Relaxed structures: KAuCdSe2

One point defect at a time was put into KAuCdSe2: Se vacancy; Au interstitial. The perfect cell has 30 atoms. Its lattice was held, and the atoms relaxed.

KAuCdSe2 (P-1), relaxed in r2SCAN:
{"group": "P-1", "cell": {"a": 5.595, "b": 7.23, "c": 7.385, "alpha": 104.94, "beta": 90.0, "gamma": 90.0}, "sites": [["Au", "1e", 0.5, 0.5, 0], ["Au", "1h", 0.5, 0.5, 0.5], ["Cd", "2i", 0.0134, 0.4998, 0.75], ["K", "2i", 0.3073, 0.9999, 0.25], ["Se", "2i", 0.1917, 0.7443, 0.5545], ["Se", "2i", 0.1917, 0.2557, 0.9458]]}

A neutral Se vacancy in KAuCdSe2 (P-1), 30-atom cell, relaxed in r2SCAN:
29
Lattice="7.2302 5.5954 0.0197 1.9234 -5.5954 -7.1298 -5.3068 5.5954 -7.1495" pbc="T T T"
Au 0.263 2.826 -14.254
Cd -0.27 0.241 -12.265
K 3.265 3.816 -12.346
Au -0.762 2.341 -10.63
Se 1.005 -1.237 -10.29
Se 0.707 4.437 -10.281
Cd -1.158 0.113 -9.163
K 2.406 1.655 -8.996
K 2.402 7.342 -8.885
Cd -1.274 5.54 -8.819
Se 4.008 4.55 -7.773
Se 3.937 -1.019 -7.506
Se -3.416 4.663 -7.266
Au 5.605 2.819 -7.169
Au -1.743 2.904 -7.11
Se -0.064 1.166 -6.834
Se -0.016 6.69 -6.695
Se 7.227 1.085 -6.641
K 1.436 -1.574 -5.454
Cd 5.087 5.639 -5.455
K 1.467 3.869 -5.444
Cd 5.035 0.096 -5.283
Se 2.947 6.574 -4.015
Se 2.869 1.083 -3.884
Au 4.579 2.779 -3.571
Au 4.62 8.284 -3.592
Se 6.252 4.507 -3.224
Cd 4.165 5.557 -1.773
K 0.495 1.713 -1.727

A neutral Se vacancy in KAuCdSe2 (P-1), 30-atom cell, relaxed in PBEsol:
29
Lattice="7.1246 5.5423 -0.0096 1.924 -5.5423 -7.0497 -5.2006 5.5423 -7.0402" pbc="T T T"
K 3.278 3.813 -12.16
Cd -0.23 0.26 -12.083
Au -0.685 2.357 -10.449
Se 1.053 -1.241 -10.159
Se 0.725 4.436 -10.132
Cd -1.117 0.087 -9.078
K 2.407 1.624 -8.92
Cd -1.241 5.539 -8.683
K 2.393 7.288 -8.732
Se 3.959 4.483 -7.744
Se 3.896 -0.991 -7.453
Se -3.346 4.633 -7.152
Au 5.543 2.778 -7.087
Au 5.515 -2.735 -7.048
Au -1.686 2.873 -7.039
Se -0.032 1.127 -6.772
Se 7.171 1.062 -6.582
Se 0.023 6.639 -6.555
K 1.484 -1.609 -5.36
K 1.446 3.814 -5.408
Cd 5.042 5.544 -5.434
Cd 4.971 0.129 -5.248
Se 2.913 6.483 -4.021
Se 2.806 1.083 -3.863
Au 4.53 2.751 -3.562
Au 4.579 8.181 -3.597
Se 6.202 4.461 -3.205
Cd 4.121 5.508 -1.783
K 0.494 1.699 -1.701

A neutral Au interstitial in KAuCdSe2 (P-1), 30-atom cell, relaxed in r2SCAN:
31
Lattice="7.2302 5.5954 0.0197 1.9234 -5.5954 -7.1298 -5.3068 5.5954 -7.1495" pbc="T T T"
Au 0.195 2.807 -14.212
Cd -0.259 0.351 -12.571
K 3.495 4.101 -12.203
Se -2.365 1.269 -11.124
Se 0.787 -1.118 -10.543
Au -0.821 3.063 -10.541
Se 1.016 4.599 -10.124
Cd -1.292 -0.191 -9.071
K 2.328 1.508 -9.089
Cd -0.557 6.448 -8.855
K 2.649 7.353 -8.755
Se 3.713 -1.325 -7.799
Se 3.821 4.276 -7.78
Se -3.39 4.525 -7.467
Au 5.475 2.592 -7.189
Au -1.773 2.742 -7.159
Se -0.216 0.912 -6.857
Se 7.075 0.802 -6.832
Se 0.155 7.042 -6.263
K 1.256 3.883 -5.684
K 1.287 -1.921 -5.581
Cd 4.991 5.238 -5.474
Cd 5.046 -0.379 -5.408
Se 2.772 0.989 -4.679
Se 2.975 6.44 -4.091
Au 4.495 2.581 -3.91
Au 4.512 8.282 -3.803
Se 6.205 4.203 -3.217
Au 2.427 -0.277 -2.585
K 0.081 1.75 -2.037
Cd 4.024 5.255 -1.906

A neutral Au interstitial in KAuCdSe2 (P-1), 30-atom cell, relaxed in PBEsol:
31
Lattice="7.1246 5.5423 -0.0096 1.924 -5.5423 -7.0497 -5.2006 5.5423 -7.0402" pbc="T T T"
Cd -0.199 0.39 -12.419
K 3.492 4.111 -12.026
Se -2.264 1.275 -10.956
Se 0.832 -1.143 -10.461
Au -0.805 3.109 -10.339
Se 1.032 4.637 -9.95
K 2.29 1.473 -9.072
Cd -1.234 -0.28 -8.976
Cd -0.542 6.48 -8.733
K 2.683 7.264 -8.607
Se 3.743 4.172 -7.808
Se 3.658 -1.247 -7.71
Se -3.283 4.472 -7.34
Au 5.435 -2.702 -6.962
Au 5.379 2.563 -7.01
Au -1.703 2.67 -7.023
Se -0.178 0.819 -6.774
Se 7.014 0.793 -6.759
Se 0.199 7.029 -6.16
K 1.241 3.856 -5.706
K 1.303 -1.925 -5.495
Cd 4.952 5.082 -5.45
Cd 4.978 -0.326 -5.335
Se 2.707 1.013 -4.631
Se 2.955 6.312 -4.119
Au 4.485 2.57 -3.936
Au 4.483 8.158 -3.907
Se 6.188 4.146 -3.132
Au 2.401 -0.293 -2.567
K 0.097 1.748 -1.997
Cd 3.985 5.2 -1.905
